Crystal record: LiMg2Ni3H9 (P-3m1)

LiMg2Ni3H9 was built from LiNiH3 (Pm-3m) by replacing 66.7% of the Li by Mg in an ordered pattern.

Method
VASP relaxed the cell in r2SCAN, with PBE PAW potentials (H, Li_sv, Mg, Ni), a 520 eV cutoff, Gaussian smearing of 0.1 eV. A copy was also relaxed with PBEsol (VASP).

Computing times, on virtual CPUs of a shared Intel Xeon server
Method | k-points | One run
r2SCAN (VASP) | 8×8×6 | not given
r2SCAN (GPAW) | 8×8×6 | 4.2 min on 8 CPUs
PBEsol (VASP) | 8×8×6 | not given
mBEEF (VASP) | 8×8×6 | not given
LAK (VASP) | 8×8×6 | not given
HSE06 (VASP) | 8×8×6 | not given
RPA@r2SCAN (VASP) | n/a | not given
One run is the wall time to compute the 15-atom cell from scratch, at fixed geometry with those k-points, plus any analysis of its bands, orbitals and charges, which differs between methods. HSE06 (VASP) takes its exact exchange from every second k-point along each axis. The RPA's time for a cell covers about twenty starts of its program, on the primitive cell and several k-meshes, which count as one run.

The properties listed below are for a state with no moment on Ni. The density of states is a broadened average over interpolated bands, and can be 20% or more from the value at the Fermi level itself.

Properties
Formation energy (eV/atom): r2SCAN gives −0.254, PBEsol gives −0.296
Volume per atom (Å³): r2SCAN gives 7.05, PBEsol gives 7.05
Density of states within 0.4 eV of E_F (states/eV per atom): r2SCAN gives 0.13, PBEsol gives 0.13

It has no band gap in r2SCAN, and the states at the Fermi level are mainly Ni d. It has none in HSE06 either.

Stability
At 0 K, the machine-learned potential SevenNet-0 finds it unstable, with imaginary vibration at the zone centre (down to 144i cm⁻¹). Its r2SCAN energy of mixing from LiNiH3 and MgNiH3 in the Pm-3m structure is −23 meV/atom. The RPA's numerical error is about 5 meV per atom in a crystal with a clear gap and 15 in one without, or at times three times that, so it doesn't resolve smaller differences. Its formation energies count from magnetic elements whose own energies can be 0.1 to 0.2 eV per atom off. In RPA@r2SCAN (VASP), at the r2SCAN geometry, this crystal's formation energy from the elements is −0.138 eV/atom, and its energy of mixing from LiNiH3 and MgNiH3 in the Pm-3m structure is −30.9 meV/atom.

Structure
The crystal is trigonal (P-3m1). Its primitive cell in POSCAR format:
LiMg2Ni3H9
1.0
3.2747 0 3.2747
0 3.2747 3.2747
-3.2851 -3.2851 3.2851
H Mg Li Ni
9 2 1 3
Direct
0.0007 0.4997 0.0004
0.3333 0.8333 0.3333
0.666 0.167 0.6663
0.4997 0.0007 0.0004
0.8333 0.3333 0.3333
0.167 0.666 0.6663
0.167 0.167 0.6663
0.4997 0.4997 0.0004
0.8333 0.8333 0.3333
0 0 0.0142
0.6667 0.6667 0.6525
0.3333 0.3333 0.3333
0.3333 0.3333 0.8333
0.6667 0.6667 0.1634
0 0 0.5033